Relaxed structures: ZrTiMo2Si4

In ZrTiMo2Si4, every Ti atom was replaced by Hf, Ta or W. Each began in the structure of ZrTiMo2Si4, and the atoms and the lattice relaxed within its symmetry.

ZrHfMo2Si4 (Pmm2), unstable to distortion according to a learned potential, relaxed in PBE:
{"group": "Pmm2", "cell": {"a": 3.581, "b": 7.35, "c": 5.023}, "sites": [["Hf", "1d", 0.5, 0.5, 0.6386], ["Mo", "1b", 0, 0.5, 0.1208], ["Mo", "1c", 0.5, 0, 0.4793], ["Si", "2g", 0, 0.2437, 0.4792], ["Si", "2h", 0.5, 0.2565, 0.1222], ["Zr", "1a", 0, 0, 0.9643]]}

ZrTaMo2Si4 (Pmm2), unstable to distortion according to a learned potential, relaxed in PBE:
{"group": "Pmm2", "cell": {"a": 3.546, "b": 7.334, "c": 4.907}, "sites": [["Mo", "1b", 0, 0.5, 0.0939], ["Mo", "1c", 0.5, 0, 0.4999], ["Si", "2g", 0, 0.2519, 0.492], ["Si", "2h", 0.5, 0.258, 0.1154], ["Ta", "1d", 0.5, 0.5, 0.613], ["Zr", "1a", 0, 0, 0.9843]]}

ZrWMo2Si4 (Pmm2), relaxed in PBE:
{"group": "Pmm2", "cell": {"a": 3.134, "b": 7.695, "c": 5.211}, "sites": [["Mo", "1b", 0, 0.5, 0.9688], ["Mo", "1c", 0.5, 0, 0.472], ["Si", "2g", 0, 0.2526, 0.6183], ["Si", "2h", 0.5, 0.2674, 0.1392], ["W", "1d", 0.5, 0.5, 0.4748], ["Zr", "1a", 0, 0, 0.9753]]}
